Relaxed structures: GeBiSb3Te7

One point defect at a time was put into GeBiSb3Te7: Sb vacancy (site 2 of 3); Te vacancy (site 4 of 7); Te vacancy (site 6 of 7). The perfect cell has 36 atoms. Its lattice was held, and the atoms relaxed.

GeBiSb3Te7 (P3m1), relaxed in rev-vdW-DF2 (VASP):
{"group": "P3m1", "cell": {"a": 4.325, "c": 23.748}, "sites": [["Bi", "1c", "2/3", "1/3", 0.0844], ["Ge", "1a", 0, 0, 0.5008], ["Sb", "1b", "1/3", "2/3", 0.6561], ["Sb", "1b", "1/3", "2/3", 0.9127], ["Sb", "1c", "2/3", "1/3", 0.3455], ["Te", "1a", 0, 0, 0.2731], ["Te", "1a", 0, 0, 0.7286], ["Te", "1a", 0, 0, 0.9963], ["Te", "1b", "1/3", "2/3", 0.1605], ["Te", "1b", "1/3", "2/3", 0.43], ["Te", "1c", "2/3", "1/3", 0.5718], ["Te", "1c", "2/3", "1/3", 0.8402]]}

A neutral Sb vacancy (site 2 of 3) in GeBiSb3Te7 (P3m1), 36-atom cell, relaxed in rev-vdW-DF2 (VASP):
{"group": "P31m", "cell": {"a": 7.491, "c": 23.748}, "sites": [["Bi", "1a", 0, 0, 0.9116], ["Bi", "2b", "1/3", "2/3", 0.9126], ["Ge", "3c", 0, 0.3455, 0.5058], ["Sb", "2b", "1/3", "2/3", 0.6626], ["Sb", "3c", 0, 0.6668, 0.0862], ["Sb", "3c", 0, 0.6696, 0.3458], ["Te", "1a", 0, 0, 0.1591], ["Te", "1a", 0, 0, 0.426], ["Te", "2b", "1/3", "2/3", 0.1594], ["Te", "2b", "1/3", "2/3", 0.4269], ["Te", "3c", 0, 0.33, 0.7256], ["Te", "3c", 0, 0.3311, 0.2715], ["Te", "3c", 0, 0.3343, 0.0019], ["Te", "3c", 0, 0.6674, 0.8361], ["Te", "3c", 0, 0.6727, 0.5692]]}

A neutral Te vacancy (site 4 of 7) in GeBiSb3Te7 (P3m1), 36-atom cell, relaxed in rev-vdW-DF2 (VASP):
{"group": "P31m", "cell": {"a": 7.491, "c": 23.748}, "sites": [["Bi", "3c", 0, 0.3316, 0.9146], ["Ge", "3c", 0, 0.633, 0.501], ["Sb", "1a", 0, 0, 0.0866], ["Sb", "1a", 0, 0, 0.3372], ["Sb", "2b", "1/3", "2/3", 0.0859], ["Sb", "2b", "1/3", "2/3", 0.3484], ["Sb", "3c", 0, 0.2785, 0.6539], ["Te", "1a", 0, 0, 0.8389], ["Te", "2b", "1/3", "2/3", 0.5712], ["Te", "2b", "1/3", "2/3", 0.8388], ["Te", "3c", 0, 0.3334, 0.4305], ["Te", "3c", 0, 0.3336, 0.1585], ["Te", "3c", 0, 0.66, 0.7259], ["Te", "3c", 0, 0.664, 0.2723], ["Te", "3c", 0, 0.6663, 0.0031]]}

A neutral Te vacancy (site 6 of 7) in GeBiSb3Te7 (P3m1), 36-atom cell, relaxed in rev-vdW-DF2 (VASP):
{"group": "P31m", "cell": {"a": 7.491, "c": 23.748}, "sites": [["Bi", "3c", 0, 0.6562, 0.9188], ["Ge", "1a", 0, 0, 0.4988], ["Ge", "2b", "1/3", "2/3", 0.4985], ["Sb", "3c", 0, 0.2816, 0.0857], ["Sb", "3c", 0, 0.3312, 0.3431], ["Sb", "3c", 0, 0.665, 0.6544], ["Te", "1a", 0, 0, 0.2704], ["Te", "1a", 0, 0, 0.7266], ["Te", "2b", "1/3", "2/3", 0.0036], ["Te", "2b", "1/3", "2/3", 0.2705], ["Te", "2b", "1/3", "2/3", 0.727], ["Te", "3c", 0, 0.3334, 0.57], ["Te", "3c", 0, 0.34, 0.8424], ["Te", "3c", 0, 0.6591, 0.1582], ["Te", "3c", 0, 0.6668, 0.4278]]}
